Relaxed structures: Mg2Hf2Zr

One point defect at a time was put into Mg2Hf2Zr: Mg vacancy; Zr vacancy. The perfect cell has 25 atoms. Its lattice was held, and the atoms relaxed.

A neutral Mg vacancy in Mg2Hf2Zr (I4/mmm), 25-atom cell, relaxed in r2SCAN:
{"group": "I4", "cell": {"a": 7.079, "c": 22.274}, "sites": [["Hf", "2a", 0, 0, 0.2024], ["Hf", "2a", 0, 0, 0.3999], ["Hf", "8c", 0.0996, 0.3006, 0.8993], ["Hf", "8c", 0.1018, 0.3016, 0.7004], ["Mg", "2a", 0, 0, 0.5988], ["Mg", "8c", 0.0979, 0.2949, 0.0975], ["Mg", "8c", 0.0981, 0.3004, 0.5016], ["Zr", "2a", 0, 0, 0.8009], ["Zr", "8c", 0.1011, 0.3008, 0.3006]]}

A neutral Mg vacancy in Mg2Hf2Zr (I4/mmm), 25-atom cell, relaxed in PBEsol:
{"group": "I4", "cell": {"a": 6.981, "c": 22.341}, "sites": [["Hf", "2a", 0, 0, 0.2031], ["Hf", "2a", 0, 0, 0.3988], ["Hf", "8c", 0.0998, 0.3008, 0.8979], ["Hf", "8c", 0.1014, 0.301, 0.7017], ["Mg", "2a", 0, 0, 0.5996], ["Mg", "8c", 0.0982, 0.2964, 0.0991], ["Mg", "8c", 0.1023, 0.3018, 0.5003], ["Zr", "2a", 0, 0, 0.8008], ["Zr", "8c", 0.1012, 0.3007, 0.3004]]}

A neutral Zr vacancy in Mg2Hf2Zr (I4/mmm), 25-atom cell, relaxed in r2SCAN:
{"group": "I4/m", "cell": {"a": 7.079, "c": 22.274}, "sites": [["Hf", "4e", 0, 0, 0.4031], ["Hf", "16i", 0.0996, 0.3044, 0.0987], ["Mg", "4e", 0, 0, 0.1997], ["Mg", "16i", 0.0997, 0.2992, 0.2999], ["Zr", "8h", 0.1157, 0.3043, 0.5]]}

A neutral Zr vacancy in Mg2Hf2Zr (I4/mmm), 25-atom cell, relaxed in PBEsol:
{"group": "I4/m", "cell": {"a": 6.981, "c": 22.341}, "sites": [["Hf", "4e", 0, 0, 0.4046], ["Hf", "16i", 0.0993, 0.3042, 0.0972], ["Mg", "4e", 0, 0, 0.1985], ["Mg", "16i", 0.0999, 0.2992, 0.3013], ["Zr", "8h", 0.1178, 0.3053, 0.5]]}
